Trigonal Mg3Cd3SeTe5 from first principles

The starting structure is that of CdTe (P6_3mc), with 1/2 of the Cd replaced by Mg and 1/6 of the Te replaced by Se in one ordered arrangement.

How was it computed?
VASP relaxed the cell in PBE, with PBE PAW potentials (Mg, Se, Cd, Te), a 450 eV cutoff, Gaussian smearing of 0.02 eV. A copy was also relaxed with the machine-learned potential MACE-MPA-0.

Computing times, on virtual CPUs of a shared server
Method | k-points | One run
PBE (VASP) | 7×7×1 | 2.6 min on 1 CPU
r2SCAN (VASP) | 7×7×1 | 20 min on 1 CPU
HSEsol (VASP) | 4×4×1 | 6.2 min on 4 CPUs
MACE-MPA-0 | n/a | under 1 s on 1 CPU
One run is the wall time to compute the 12-atom cell from scratch, at fixed geometry with those k-points, plus any analysis of its bands, orbitals and charges, which differs between methods.

Where are the atoms?
data_Mg3Cd3SeTe5
_symmetry_space_group_name_H-M 'P3m1'
_symmetry_Int_Tables_number 156
_cell_length_a 4.587
_cell_length_b 4.587
_cell_length_c 22.456
_cell_angle_alpha 90
_cell_angle_beta 90
_cell_angle_gamma 120
loop_
_atom_site_label
_atom_site_fract_x
_atom_site_fract_y
_atom_site_fract_z
Mg1 0.3333 0.6667 0.1663
Mg2 0 0 0.6588
Mg3 0.3333 0.6667 0.8259
Se1 0.3333 0.6667 0.6315
Cd1 0 0 0.9977
Cd2 0 0 0.3381
Cd3 0.3333 0.6667 0.5117
Te1 0 0 0.1254
Te2 0.3333 0.6667 0.2924
Te3 0 0 0.4659
Te4 0 0 0.7846
Te5 0.3333 0.6667 0.9518

What does the calculation predict?
Method | Formation energy (eV/atom) | Bulk modulus (GPa) | Shear modulus (GPa)
PBE | −0.703 | 36 | 13
MACE-MPA-0 | −0.730 | 34 | 12

Local-orbital PBE+D4 in the program CP2K has no result, as its relaxation didn't settle in 14 steps.

What is known of its stability?
At 0 K, PBE finds no imaginary vibration at the zone centre.